Relaxed structures: GeSi4C

In GeSi4C, every Si atom was replaced by Sn or Pb. Each began in the structure of GeSi4C, and the atoms and the lattice relaxed within its symmetry.

GeSn4C (P3m1), unstable to distortion according to a learned potential, relaxed in r2SCAN (VASP):
{"group": "P3m1", "cell": {"a": 4.208, "c": 10.695}, "sites": [["C", "1b", "1/3", "2/3", 0.0894], ["Ge", "1c", "2/3", "1/3", 0.1306], ["Sn", "1a", 0, 0, 0.501], ["Sn", "1a", 0, 0, 0.7622], ["Sn", "1b", "1/3", "2/3", 0.8863], ["Sn", "1c", "2/3", "1/3", 0.3805]]}

GeSn4C (P3m1), unstable to distortion according to a learned potential, relaxed in PBEsol (VASP):
{"group": "P3m1", "cell": {"a": 4.123, "c": 10.808}, "sites": [["C", "1b", "1/3", "2/3", 0.0916], ["Ge", "1c", "2/3", "1/3", 0.1274], ["Sn", "1a", 0, 0, 0.5031], ["Sn", "1a", 0, 0, 0.7612], ["Sn", "1b", "1/3", "2/3", 0.8912], ["Sn", "1c", "2/3", "1/3", 0.3755]]}
